Relaxed structures: CaS

In CaS, a fraction x of the Ca atoms was replaced by Ba. Every composition used one cell of 8 atoms with 4 of these sites, and the atoms and the lattice relaxed.

BaCa3S4 (Pm-3m), relaxed in PBEsol (VASP):
{"group": "Pm-3m", "cell": {"a": 5.867}, "sites": [["Ba", "1a", 0, 0, 0], ["Ca", "3c", 0, 0.5, 0.5], ["S", "1b", 0.5, 0.5, 0.5], ["S", "3d", 0, 0, 0.5]]}

BaCa3S4 (Pm-3m), relaxed in PBE (Quantum ESPRESSO):
{"group": "Pm-3m", "cell": {"a": 5.95}, "sites": [["Ba", "1a", 0, 0, 0], ["Ca", "3c", 0, 0.5, 0.5], ["S", "1b", 0.5, 0.5, 0.5], ["S", "3d", 0, 0, 0.5]]}

BaCa3S4 (Pm-3m), relaxed in AM05 (SIESTA):
{"group": "Pm-3m", "cell": {"a": 5.899}, "sites": [["Ba", "1a", 0, 0, 0], ["Ca", "3c", 0, 0.5, 0.5], ["S", "1b", 0.5, 0.5, 0.5], ["S", "3d", 0, 0, 0.5]]}

BaCaS2 (P4/mmm), relaxed in PBEsol (VASP):
{"group": "P4/mmm", "cell": {"a": 4.28, "c": 6.041}, "sites": [["Ba", "1a", 0, 0, 0], ["Ca", "1d", 0.5, 0.5, 0.5], ["S", "1b", 0, 0, 0.5], ["S", "1c", 0.5, 0.5, 0]]}

BaCaS2 (P4/mmm), relaxed in PBE (Quantum ESPRESSO):
{"group": "P4/mmm", "cell": {"a": 4.345, "c": 6.133}, "sites": [["Ba", "1a", 0, 0, 0], ["Ca", "1d", 0.5, 0.5, 0.5], ["S", "1b", 0, 0, 0.5], ["S", "1c", 0.5, 0.5, 0]]}

Ba3CaS4 (Pm-3m), relaxed in PBEsol (VASP):
{"group": "Pm-3m", "cell": {"a": 6.2}, "sites": [["Ba", "3d", 0, 0, 0.5], ["Ca", "1b", 0.5, 0.5, 0.5], ["S", "1a", 0, 0, 0], ["S", "3c", 0, 0.5, 0.5]]}

Ba3CaS4 (Pm-3m), relaxed in PBE (Quantum ESPRESSO):
{"group": "Pm-3m", "cell": {"a": 6.301}, "sites": [["Ba", "3d", 0, 0, 0.5], ["Ca", "1b", 0.5, 0.5, 0.5], ["S", "1a", 0, 0, 0], ["S", "3c", 0, 0.5, 0.5]]}

BaS (Fm-3m), relaxed in AM05 (SIESTA):
{"group": "Fm-3m", "cell": {"a": 6.379}, "sites": [["Ba", "4a", 0, 0, 0], ["S", "4b", 0, 0, 0.5]]}
